Relaxed structures: MgLaPdSi2

In MgLaPdSi2, every Pd atom was replaced by Ni, Rh or Ag. Each began in the structure of MgLaPdSi2, and the atoms and the lattice relaxed within its symmetry.

MgLaPdSi2 (I-4m2), relaxed in LDA (VASP):
{"group": "I-4m2", "cell": {"a": 4.146, "c": 10.713}, "sites": [["La", "2a", 0, 0, 0], ["Mg", "2c", 0, 0.5, 0.25], ["Pd", "2d", 0, 0.5, 0.75], ["Si", "4e", 0, 0, 0.3901]]}

MgLaPdSi2 (I-4m2), relaxed in mBEEF (VASP):
{"group": "I-4m2", "cell": {"a": 4.196, "c": 10.774}, "sites": [["La", "2a", 0, 0, 0], ["Mg", "2c", 0, 0.5, 0.25], ["Pd", "2d", 0, 0.5, 0.75], ["Si", "4e", 0, 0, 0.3905]]}

MgLaPdSi2 (I-4m2), relaxed in r2SCAN+rVV10 (our DFT code):
{"group": "I-4m2", "cell": {"a": 4.209, "c": 10.813}, "sites": [["La", "2a", 0, 0, 0], ["Mg", "2c", 0, 0.5, 0.25], ["Pd", "2d", 0, 0.5, 0.75], ["Si", "4e", 0, 0, 0.3902]]}

MgLaPdSi2 (I-4m2), relaxed in HSE12+SOC (our DFT code):
{"group": "I-4m2", "cell": {"a": 4.205, "c": 10.839}, "sites": [["La", "2a", 0, 0, 0], ["Mg", "2c", 0, 0.5, 0.25], ["Pd", "2d", 0, 0.5, 0.75], ["Si", "4e", 0, 0, 0.391]]}

MgLaNiSi2 (I-4m2), relaxed in PBEsol (our DFT code):
{"group": "I-4m2", "cell": {"a": 4.126, "c": 10.524}, "sites": [["La", "2a", 0, 0, 0], ["Mg", "2c", 0, 0.5, 0.25], ["Ni", "2d", 0, 0.5, 0.75], ["Si", "4e", 0, 0, 0.3861]]}

MgLaNiSi2 (I-4m2), relaxed in LDA (VASP):
{"group": "I-4m2", "cell": {"a": 4.099, "c": 10.441}, "sites": [["La", "2a", 0, 0, 0], ["Mg", "2c", 0, 0.5, 0.25], ["Ni", "2d", 0, 0.5, 0.75], ["Si", "4e", 0, 0, 0.3857]]}

MgLaNiSi2 (I-4m2), relaxed in r2SCAN+rVV10 (our DFT code):
{"group": "I-4m2", "cell": {"a": 4.162, "c": 10.536}, "sites": [["La", "2a", 0, 0, 0], ["Mg", "2c", 0, 0.5, 0.25], ["Ni", "2d", 0, 0.5, 0.75], ["Si", "4e", 0, 0, 0.3854]]}

MgLaNiSi2 (I-4m2), relaxed in HSE06 (our DFT code):
{"group": "I-4m2", "cell": {"a": 4.156, "c": 10.599}, "sites": [["La", "2a", 0, 0, 0], ["Mg", "2c", 0, 0.5, 0.25], ["Ni", "2d", 0, 0.5, 0.75], ["Si", "4e", 0, 0, 0.3866]]}

MgLaRhSi2 (I-4m2), relaxed in LDA (VASP):
{"group": "I-4m2", "cell": {"a": 4.097, "c": 10.741}, "sites": [["La", "2a", 0, 0, 0], ["Mg", "2c", 0, 0.5, 0.25], ["Rh", "2d", 0, 0.5, 0.75], ["Si", "4e", 0, 0, 0.3884]]}

MgLaRhSi2 (I-4m2), relaxed in r2SCAN+rVV10 (our DFT code):
{"group": "I-4m2", "cell": {"a": 4.156, "c": 10.826}, "sites": [["La", "2a", 0, 0, 0], ["Mg", "2c", 0, 0.5, 0.25], ["Rh", "2d", 0, 0.5, 0.75], ["Si", "4e", 0, 0, 0.388]]}

MgLaAgSi2 (I-4m2), relaxed in mBEEF (VASP):
{"group": "I-4m2", "cell": {"a": 4.292, "c": 10.905}, "sites": [["Ag", "2d", 0, 0.5, 0.75], ["La", "2a", 0, 0, 0], ["Mg", "2c", 0, 0.5, 0.25], ["Si", "4e", 0, 0, 0.3925]]}

MgLaAgSi2 (I-4m2), relaxed in r2SCAN+rVV10 (our DFT code):
{"group": "I-4m2", "cell": {"a": 4.297, "c": 10.944}, "sites": [["Ag", "2d", 0, 0.5, 0.75], ["La", "2a", 0, 0, 0], ["Mg", "2c", 0, 0.5, 0.25], ["Si", "4e", 0, 0, 0.3924]]}

MgLaAgSi2 (I-4m2), relaxed in HSE12+SOC (our DFT code):
{"group": "I-4m2", "cell": {"a": 4.31, "c": 10.951}, "sites": [["Ag", "2d", 0, 0.5, 0.75], ["La", "2a", 0, 0, 0], ["Mg", "2c", 0, 0.5, 0.25], ["Si", "4e", 0, 0, 0.3928]]}

MgLaNiSi2 (I-4m2), held on the lattice of MgLaPdSi2, relaxed in r2SCAN (our DFT code):
{"group": "I-4m2", "cell": {"a": 4.222, "c": 10.845}, "sites": [["La", "2a", 0, 0, 0], ["Mg", "2c", 0, 0.5, 0.25], ["Ni", "2d", 0, 0.5, 0.75], ["Si", "4e", 0, 0, 0.3862]]}

MgLaNiSi2 (I-4m2), held on the lattice of MgLaPdSi2, relaxed in PBEsol (our DFT code):
{"group": "I-4m2", "cell": {"a": 4.173, "c": 10.794}, "sites": [["La", "2a", 0, 0, 0], ["Mg", "2c", 0, 0.5, 0.25], ["Ni", "2d", 0, 0.5, 0.75], ["Si", "4e", 0, 0, 0.3868]]}

MgLaNiSi2 (I-4m2), held on the lattice of MgLaPdSi2, relaxed in LDA (VASP):
{"group": "I-4m2", "cell": {"a": 4.146, "c": 10.713}, "sites": [["La", "2a", 0, 0, 0], ["Mg", "2c", 0, 0.5, 0.25], ["Ni", "2d", 0, 0.5, 0.75], ["Si", "4e", 0, 0, 0.3863]]}

MgLaNiSi2 (I-4m2), held on the lattice of MgLaPdSi2, relaxed in r2SCAN+rVV10 (our DFT code):
{"group": "I-4m2", "cell": {"a": 4.209, "c": 10.813}, "sites": [["La", "2a", 0, 0, 0], ["Mg", "2c", 0, 0.5, 0.25], ["Ni", "2d", 0, 0.5, 0.75], ["Si", "4e", 0, 0, 0.3861]]}

MgLaNiSi2 (I-4m2), held on the lattice of MgLaPdSi2, relaxed in HSE06 (our DFT code):
{"group": "I-4m2", "cell": {"a": 4.207, "c": 10.851}, "sites": [["La", "2a", 0, 0, 0], ["Mg", "2c", 0, 0.5, 0.25], ["Ni", "2d", 0, 0.5, 0.75], ["Si", "4e", 0, 0, 0.3873]]}
